Relaxed structures: KNa2TlCl4

In KNa2TlCl4, a fraction x of the Cl atoms was replaced by Br. Every composition used one cell of 8 atoms with 4 of these sites, and the atoms and the lattice relaxed.

KNa2TlCl4 (P2/m), relaxed in PBEsol (our DFT code):
{"group": "P2/m", "cell": {"a": 7.224, "b": 4.167, "c": 7.402, "beta": 108.92}, "sites": [["Cl", "2m", 0.2356, 0, 0.717], ["Cl", "2n", 0.2567, 0.5, 0.2792], ["K", "1a", 0, 0, 0], ["Na", "1f", 0, 0.5, 0.5], ["Na", "1g", 0.5, 0, 0.5], ["Tl", "1e", 0.5, 0.5, 0]]}

KNa2TlCl4 (P2/m), relaxed in r2SCAN (our DFT code):
{"group": "P2/m", "cell": {"a": 7.247, "b": 4.178, "c": 7.495, "beta": 108.74}, "sites": [["Cl", "2m", 0.2339, 0, 0.7141], ["Cl", "2n", 0.2565, 0.5, 0.2813], ["K", "1a", 0, 0, 0], ["Na", "1f", 0, 0.5, 0.5], ["Na", "1g", 0.5, 0, 0.5], ["Tl", "1e", 0.5, 0.5, 0]]}

KNa2TlCl4 (P2/m), relaxed in HSE03 (our DFT code):
{"group": "P2/m", "cell": {"a": 7.345, "b": 4.236, "c": 7.521, "beta": 108.94}, "sites": [["Cl", "2m", 0.2344, 0, 0.7155], ["Cl", "2n", 0.2561, 0.5, 0.2799], ["K", "1a", 0, 0, 0], ["Na", "1f", 0, 0.5, 0.5], ["Na", "1g", 0.5, 0, 0.5], ["Tl", "1e", 0.5, 0.5, 0]]}

KNa2TlCl4 (P2/m), relaxed in PBEsol+D3 (SIESTA):
{"group": "P2/m", "cell": {"a": 7.226, "b": 4.16, "c": 7.328, "beta": 109.1}, "sites": [["Cl", "2m", 0.2341, 0, 0.7145], ["Cl", "2n", 0.2569, 0.5, 0.2816], ["K", "1a", 0, 0, 0], ["Na", "1f", 0, 0.5, 0.5], ["Na", "1g", 0.5, 0, 0.5], ["Tl", "1e", 0.5, 0.5, 0]]}

KNa2TlBrCl3 (Pm), relaxed in PBEsol (our DFT code):
{"group": "Pm", "cell": {"a": 7.313, "b": 4.227, "c": 7.493, "beta": 108.88}, "sites": [["Br", "1a", 0.2406, 0, 0.721], ["Cl", "1a", 0.767, 0, 0.2875], ["Cl", "1b", 0.2552, 0.5, 0.2744], ["Cl", "1b", 0.7427, 0.5, 0.7201], ["K", "1a", 0.9925, 0, 0.0035], ["Na", "1a", 0.5066, 0, 0.4946], ["Na", "1b", 0.9896, 0.5, 0.492], ["Tl", "1b", 0.5057, 0.5, 0.0069]]}

KNa2TlBrCl3 (Pm), relaxed in r2SCAN (our DFT code):
{"group": "Pm", "cell": {"a": 7.341, "b": 4.243, "c": 7.588, "beta": 108.69}, "sites": [["Br", "1a", 0.2392, 0, 0.7189], ["Cl", "1a", 0.7688, 0, 0.2909], ["Cl", "1b", 0.2544, 0.5, 0.2754], ["Cl", "1b", 0.7426, 0.5, 0.7171], ["K", "1a", 0.9914, 0, 0.003], ["Na", "1a", 0.5064, 0, 0.4947], ["Na", "1b", 0.9904, 0.5, 0.4925], ["Tl", "1b", 0.5068, 0.5, 0.0074]]}

KNa2TlBrCl3 (Pm), relaxed in HSE03 (our DFT code):
{"group": "Pm", "cell": {"a": 7.438, "b": 4.299, "c": 7.616, "beta": 108.86}, "sites": [["Br", "1a", 0.2394, 0, 0.7191], ["Cl", "1a", 0.7678, 0, 0.2891], ["Cl", "1b", 0.2546, 0.5, 0.2748], ["Cl", "1b", 0.7438, 0.5, 0.7195], ["K", "1a", 0.9932, 0, 0.0041], ["Na", "1a", 0.5077, 0, 0.4955], ["Na", "1b", 0.989, 0.5, 0.492], ["Tl", "1b", 0.5045, 0.5, 0.0059]]}

KNa2TlBr2Cl2 (P2/m), relaxed in PBEsol (our DFT code):
{"group": "P2/m", "cell": {"a": 7.429, "b": 4.28, "c": 7.587, "beta": 109.06}, "sites": [["Br", "2n", 0.2577, 0.5, 0.2804], ["Cl", "2m", 0.2367, 0, 0.7221], ["K", "1a", 0, 0, 0], ["Na", "1f", 0, 0.5, 0.5], ["Na", "1g", 0.5, 0, 0.5], ["Tl", "1e", 0.5, 0.5, 0]]}

KNa2TlBr2Cl2 (P2/m), relaxed in r2SCAN (our DFT code):
{"group": "P2/m", "cell": {"a": 7.469, "b": 4.297, "c": 7.684, "beta": 108.94}, "sites": [["Br", "2n", 0.2574, 0.5, 0.2821], ["Cl", "2m", 0.2344, 0, 0.7189], ["K", "1a", 0, 0, 0], ["Na", "1f", 0, 0.5, 0.5], ["Na", "1g", 0.5, 0, 0.5], ["Tl", "1e", 0.5, 0.5, 0]]}

KNa2TlBr2Cl2 (P2/m), relaxed in HSE03 (our DFT code):
{"group": "P2/m", "cell": {"a": 7.565, "b": 4.352, "c": 7.715, "beta": 109.09}, "sites": [["Br", "2n", 0.2576, 0.5, 0.2815], ["Cl", "2m", 0.2345, 0, 0.7207], ["K", "1a", 0, 0, 0], ["Na", "1f", 0, 0.5, 0.5], ["Na", "1g", 0.5, 0, 0.5], ["Tl", "1e", 0.5, 0.5, 0]]}

KNa2TlBr2Cl2 (P2/m), relaxed in PBEsol+D3 (SIESTA):
{"group": "P2/m", "cell": {"a": 7.4, "b": 4.265, "c": 7.502, "beta": 109.25}, "sites": [["Br", "2n", 0.2575, 0.5, 0.283], ["Cl", "2m", 0.2353, 0, 0.719], ["K", "1a", 0, 0, 0], ["Na", "1f", 0, 0.5, 0.5], ["Na", "1g", 0.5, 0, 0.5], ["Tl", "1e", 0.5, 0.5, 0]]}

KNa2TlBr3Cl (Pm), relaxed in PBEsol (our DFT code):
{"group": "Pm", "cell": {"a": 7.501, "b": 4.33, "c": 7.67, "beta": 109.02}, "sites": [["Br", "1a", 0.7585, 0, 0.2739], ["Br", "1b", 0.2583, 0.5, 0.2802], ["Br", "1b", 0.743, 0.5, 0.7226], ["Cl", "1a", 0.2335, 0, 0.7161], ["K", "1a", 0.0078, 0, 0.9951], ["Na", "1a", 0.4922, 0, 0.5073], ["Na", "1b", 0.0109, 0.5, 0.5094], ["Tl", "1b", 0.4958, 0.5, 0.9954]]}

KNa2TlBr3Cl (Pm), relaxed in r2SCAN (our DFT code):
{"group": "Pm", "cell": {"a": 7.544, "b": 4.351, "c": 7.77, "beta": 108.89}, "sites": [["Br", "1a", 0.7605, 0, 0.2763], ["Br", "1b", 0.2582, 0.5, 0.2828], ["Br", "1b", 0.7439, 0.5, 0.722], ["Cl", "1a", 0.2314, 0, 0.7128], ["K", "1a", 0.0086, 0, 0.9957], ["Na", "1a", 0.4928, 0, 0.507], ["Na", "1b", 0.01, 0.5, 0.5087], ["Tl", "1b", 0.4946, 0.5, 0.9946]]}

KNa2TlBr3Cl (Pm), relaxed in HSE03 (our DFT code):
{"group": "Pm", "cell": {"a": 7.638, "b": 4.405, "c": 7.803, "beta": 109.0}, "sites": [["Br", "1a", 0.7604, 0, 0.2754], ["Br", "1b", 0.2574, 0.5, 0.2808], ["Br", "1b", 0.7431, 0.5, 0.7215], ["Cl", "1a", 0.2317, 0, 0.7142], ["K", "1a", 0.0072, 0, 0.9945], ["Na", "1a", 0.4911, 0, 0.5069], ["Na", "1b", 0.0115, 0.5, 0.5098], ["Tl", "1b", 0.4975, 0.5, 0.997]]}

KNa2TlBr4 (P2/m), relaxed in HSE06 (our DFT code):
{"group": "P2/m", "cell": {"a": 7.725, "b": 4.46, "c": 7.89, "beta": 109.03}, "sites": [["Br", "2m", 0.2372, 0, 0.7192], ["Br", "2n", 0.2569, 0.5, 0.2779], ["K", "1a", 0, 0, 0], ["Na", "1f", 0, 0.5, 0.5], ["Na", "1g", 0.5, 0, 0.5], ["Tl", "1e", 0.5, 0.5, 0]]}

KNa2TlBr4 (P2/m), relaxed in PBEsol (our DFT code):
{"group": "P2/m", "cell": {"a": 7.588, "b": 4.383, "c": 7.755, "beta": 109.04}, "sites": [["Br", "2m", 0.2387, 0, 0.721], ["Br", "2n", 0.2576, 0.5, 0.2771], ["K", "1a", 0, 0, 0], ["Na", "1f", 0, 0.5, 0.5], ["Na", "1g", 0.5, 0, 0.5], ["Tl", "1e", 0.5, 0.5, 0]]}

KNa2TlBr4 (P2/m), relaxed in r2SCAN (our DFT code):
{"group": "P2/m", "cell": {"a": 7.639, "b": 4.408, "c": 7.858, "beta": 108.88}, "sites": [["Br", "2m", 0.2367, 0, 0.7183], ["Br", "2n", 0.257, 0.5, 0.2787], ["K", "1a", 0, 0, 0], ["Na", "1f", 0, 0.5, 0.5], ["Na", "1g", 0.5, 0, 0.5], ["Tl", "1e", 0.5, 0.5, 0]]}

KNa2TlBr4 (P2/m), relaxed in HSE03 (our DFT code):
{"group": "P2/m", "cell": {"a": 7.727, "b": 4.462, "c": 7.891, "beta": 109.04}, "sites": [["Br", "2m", 0.2373, 0, 0.7193], ["Br", "2n", 0.2569, 0.5, 0.2779], ["K", "1a", 0, 0, 0], ["Na", "1f", 0, 0.5, 0.5], ["Na", "1g", 0.5, 0, 0.5], ["Tl", "1e", 0.5, 0.5, 0]]}

KNa2TlBr4 (P2/m), relaxed in PBEsol+D3 (SIESTA):
{"group": "P2/m", "cell": {"a": 7.517, "b": 4.36, "c": 7.68, "beta": 109.15}, "sites": [["Br", "2m", 0.237, 0, 0.7176], ["Br", "2n", 0.2576, 0.5, 0.2801], ["K", "1a", 0, 0, 0], ["Na", "1f", 0, 0.5, 0.5], ["Na", "1g", 0.5, 0, 0.5], ["Tl", "1e", 0.5, 0.5, 0]]}
